Relaxed structures: As2Te3

In As2Te3, one As atom in 12 (3-fold site) was replaced by Al or S. All runs used one cell of 30 atoms, in which the atoms and the lattice relaxed.

As2Te3 (C2/m), relaxed in r2SCAN+D3(BJ) (our DFT code):
{"group": "C2/m", "cell": {"a": 14.63, "b": 4.013, "c": 9.987, "beta": 94.52}, "sites": [["As", "4i", 0.1177, 0, 0.4386], ["As", "4i", 0.205, 0.5, 0.1414], ["Te", "4i", 0.0353, 0.5, 0.2885], ["Te", "4i", 0.1285, 0, 0.9684], ["Te", "4i", 0.2217, 0.5, 0.6642]]}

As2Te3 (C2/m), relaxed in HSE06+D3(BJ) (our DFT code):
{"group": "C2/m", "cell": {"a": 13.967, "b": 3.965, "c": 9.617, "beta": 95.48}, "sites": [["As", "4i", 0.1109, 0, 0.4438], ["As", "4i", 0.2022, 0.5, 0.1419], ["Te", "4i", 0.0263, 0.5, 0.2841], ["Te", "4i", 0.1234, 0, 0.9624], ["Te", "4i", 0.2207, 0.5, 0.6591]]}

As2Te3 (C2/m), relaxed in LDA (CP2K):
{"group": "C2/m", "cell": {"a": 14.205, "b": 4.016, "c": 9.77, "beta": 95.75}, "sites": [["As", "4i", 0.1173, 0, 0.4495], ["As", "4i", 0.201, 0.5, 0.1422], ["Te", "4i", 0.0319, 0.5, 0.2886], ["Te", "4i", 0.1244, 0, 0.9643], ["Te", "4i", 0.2179, 0.5, 0.6599]]}

Al substituting for As (3-fold site) in As2Te3 (C2/m), 1 in 12, relaxed in r2SCAN+D3(BJ) (our DFT code):
30
Lattice="7.3287 -6.0073 -0.0343 -7.3287 -6.0073 0.0343 0.9436 0 -9.9852" pbc="T T T"
Te -1.02 -8.041 -9.681
Te 6.344 -6.007 -9.729
Te -1.02 -3.974 -9.681
As 3.697 -6.007 -8.563
As -3.53 -7.986 -8.502
As -3.53 -4.028 -8.502
Te 1.273 -6.007 -7.199
Te 1.262 -10.128 -6.907
Te 1.262 -1.887 -6.907
Te -2.363 -6.007 -6.752
Te 4.738 -8.008 -6.685
Te 4.738 -4.006 -6.685
As 2.315 -8.014 -5.612
As 2.315 -4.001 -5.612
Al -4.64 -6.007 -5.478
As -1.353 -7.99 -4.397
As 5.973 -6.007 -4.385
As -1.353 -4.024 -4.397
Te -3.871 -7.933 -3.494
Te -3.871 -4.082 -3.494
Te 3.531 -6.007 -3.415
Te -0.301 -9.983 -2.857
Te -0.265 -6.007 -2.9
Te -0.301 -2.032 -2.857
As 4.388 -7.944 -1.371
As -2.939 -6.007 -1.376
As 4.388 -4.07 -1.371
Te 1.86 -8.007 -0.323
Te -5.436 -6.007 -0.319
Te 1.86 -4.008 -0.323

Al substituting for As (3-fold site) in As2Te3 (C2/m), 1 in 12, relaxed in rVV10 (our DFT code):
30
Lattice="7.3175 -6.1733 -0.1355 -7.3175 -6.1733 0.1355 1.079 0 -10.1879" pbc="T T T"
Te 6.529 -6.173 -9.967
Te -0.841 -8.265 -9.807
Te -0.841 -4.081 -9.807
As 3.779 -6.173 -8.783
As -3.438 -8.211 -8.63
As -3.438 -4.136 -8.63
Te 1.313 -6.173 -7.392
Te 1.284 -10.411 -7.107
Te 1.284 -1.936 -7.107
Te 4.84 -8.233 -6.843
Te -2.266 -6.173 -6.816
Te 4.84 -4.114 -6.843
As 2.354 -8.241 -5.745
As 2.354 -4.105 -5.745
Al -4.602 -6.173 -5.557
As 6.057 -6.173 -4.559
As -1.262 -8.209 -4.455
As -1.262 -4.138 -4.455
Te 3.547 -6.173 -3.556
Te -3.847 -8.142 -3.523
Te -3.847 -4.204 -3.523
Te -0.19 -10.263 -2.885
Te -0.154 -6.173 -2.916
Te -0.19 -2.084 -2.885
As 4.438 -8.166 -1.44
As 4.438 -4.181 -1.44
As -2.88 -6.173 -1.337
Te 1.825 -8.229 -0.389
Te 1.825 -4.117 -0.389
Te -5.463 -6.173 -0.288

Al substituting for As (3-fold site) in As2Te3 (C2/m), 1 in 12, relaxed in HSE06+D3(BJ) (our DFT code):
30
Lattice="7.0014 -5.9205 -0.0663 -7.0014 -5.9205 0.0663 0.9467 0 -9.643" pbc="T T T"
Te 6.185 -5.921 -9.362
Te -0.856 -7.93 -9.283
Te -0.856 -3.911 -9.283
As 3.54 -5.921 -8.28
As -3.389 -7.872 -8.188
As -3.389 -3.969 -8.188
Te 1.137 -5.921 -6.99
Te 1.109 -9.972 -6.737
Te 1.109 -1.869 -6.737
Te -2.266 -5.921 -6.474
Te 4.546 -7.895 -6.431
Te 4.546 -3.946 -6.431
As 2.125 -7.895 -5.377
As 2.125 -3.946 -5.377
Al -4.537 -5.921 -5.232
As -1.173 -7.873 -4.277
As 5.828 -5.921 -4.327
As -1.173 -3.968 -4.277
Te -3.681 -7.835 -3.355
Te 3.384 -5.921 -3.363
Te -3.681 -4.006 -3.355
Te -0.11 -5.921 -2.755
Te -0.14 -9.852 -2.744
Te -0.14 -1.989 -2.744
As 4.249 -7.834 -1.342
As -2.733 -5.921 -1.297
As 4.249 -4.007 -1.342
Te 1.72 -7.894 -0.381
Te 1.72 -3.947 -0.381
Te -5.249 -5.921 -0.338

Al substituting for As (3-fold site) in As2Te3 (C2/m), 1 in 12, relaxed in LDA (CP2K):
30
Lattice="7.1428 -5.9976 -0.0744 -7.1428 -5.9976 0.0744 0.9754 0 -9.7671" pbc="T T T"
Te 6.307 -5.998 -9.506
Te -0.881 -8.028 -9.419
Te -0.881 -3.967 -9.419
As 3.66 -5.998 -8.388
As -3.437 -7.984 -8.307
As -3.437 -4.011 -8.307
Te 1.23 -5.998 -7.028
Te 1.197 -10.099 -6.793
Te 1.197 -1.897 -6.793
Te 4.689 -7.999 -6.511
Te -2.27 -5.998 -6.532
Te 4.689 -3.996 -6.511
As 2.253 -7.993 -5.413
As 2.253 -4.003 -5.413
Al -4.576 -5.998 -5.326
As -1.283 -7.973 -4.375
As 5.861 -5.998 -4.424
As -1.283 -4.022 -4.375
Te -3.782 -7.924 -3.363
Te 3.415 -5.998 -3.377
Te -3.782 -4.071 -3.363
Te -0.231 -9.978 -2.794
Te -0.201 -5.998 -2.819
Te -0.231 -2.017 -2.794
As 4.359 -7.95 -1.395
As -2.785 -5.998 -1.351
As 4.359 -4.045 -1.395
Te 1.779 -7.997 -0.351
Te 1.779 -3.998 -0.351
Te -5.34 -5.998 -0.316

S substituting for As (3-fold site) in As2Te3 (C2/m), 1 in 12, relaxed in r2SCAN+D3(BJ) (our DFT code):
30
Lattice="7.2569 -6.0716 0.0214 -7.2569 -6.0716 -0.0214 0.8546 0 -9.9411" pbc="T T T"
Te -1.005 -8.085 -9.595
Te -1.005 -4.058 -9.595
Te 6.271 -6.072 -9.548
As -3.542 -8.137 -8.563
As -3.542 -4.006 -8.563
As 3.791 -6.072 -8.508
Te 1.038 -9.92 -7.208
Te 1.038 -2.224 -7.208
Te 1.029 -6.072 -7.057
Te 4.572 -8.092 -6.555
Te 4.572 -4.051 -6.555
Te -2.779 -6.072 -6.539
S -5.167 -6.072 -6.083
As 2.103 -8.073 -5.608
As 2.103 -4.07 -5.608
As -1.293 -8.09 -4.293
As 5.966 -6.072 -4.299
As -1.293 -4.053 -4.293
Te -3.719 -8.105 -3.279
Te 3.541 -6.072 -3.271
Te -3.719 -4.038 -3.279
Te -0.205 -10.126 -2.845
Te -0.23 -6.072 -2.81
Te -0.205 -2.018 -2.845
As 4.45 -8.124 -1.392
As -2.864 -6.072 -1.408
As 4.45 -4.019 -1.392
Te 1.923 -8.095 -0.302
Te -5.379 -6.072 -0.317
Te 1.923 -4.048 -0.302

S substituting for As (3-fold site) in As2Te3 (C2/m), 1 in 12, relaxed in rVV10 (our DFT code):
30
Lattice="7.2052 -6.2649 -0.1328 -7.2052 -6.2649 0.1328 1.0602 0 -10.1177" pbc="T T T"
Te 6.466 -6.265 -9.804
Te -0.721 -8.37 -9.667
Te -0.721 -4.16 -9.667
As 3.92 -6.265 -8.764
As -3.323 -8.391 -8.641
As -3.323 -4.139 -8.641
Te 1.088 -10.313 -7.373
Te 1.088 -2.217 -7.373
Te 1.054 -6.265 -7.229
Te 4.687 -8.35 -6.68
Te 4.687 -4.18 -6.68
Te -2.502 -6.265 -6.526
S -4.993 -6.265 -6.003
As 2.135 -8.344 -5.744
As 2.135 -4.186 -5.744
As 6.03 -6.265 -4.529
As -1.176 -8.35 -4.36
As -1.176 -4.18 -4.36
Te 3.545 -6.265 -3.442
Te -3.66 -8.354 -3.279
Te -3.66 -4.176 -3.279
Te -0.089 -10.458 -2.845
Te -0.105 -6.265 -2.821
Te -0.089 -2.072 -2.845
As 4.493 -8.375 -1.523
As 4.493 -4.155 -1.523
As -2.781 -6.265 -1.415
Te 1.878 -8.358 -0.383
Te 1.878 -4.172 -0.383
Te -5.356 -6.265 -0.242

S substituting for As (3-fold site) in As2Te3 (C2/m), 1 in 12, relaxed in LDA (CP2K):
30
Lattice="6.9955 -6.0815 -0.1039 -6.9955 -6.0815 0.1039 0.9947 0 -9.6997" pbc="T T T"
Te 6.253 -6.081 -9.383
Te -0.725 -8.118 -9.282
Te -0.725 -4.045 -9.282
As 3.731 -6.081 -8.374
As -3.291 -8.134 -8.27
As -3.291 -4.029 -8.27
Te 1.046 -10.023 -7.033
Te 1.046 -2.14 -7.033
Te 1.036 -6.081 -6.904
Te 4.569 -8.108 -6.387
Te 4.569 -4.055 -6.387
Te -2.369 -6.081 -6.282
S -4.85 -6.081 -5.683
As 2.09 -8.1 -5.387
As 2.09 -4.063 -5.387
As 5.818 -6.081 -4.412
As -1.159 -8.113 -4.275
As -1.159 -4.05 -4.275
Te 3.384 -6.081 -3.314
Te -3.596 -8.105 -3.196
Te -3.596 -4.058 -3.196
Te -0.107 -10.159 -2.744
Te -0.123 -6.081 -2.723
Te -0.107 -2.004 -2.744
As 4.364 -8.137 -1.462
As 4.364 -4.026 -1.462
As -2.679 -6.081 -1.371
Te 1.786 -8.117 -0.365
Te 1.786 -4.046 -0.365
Te -5.236 -6.081 -0.251
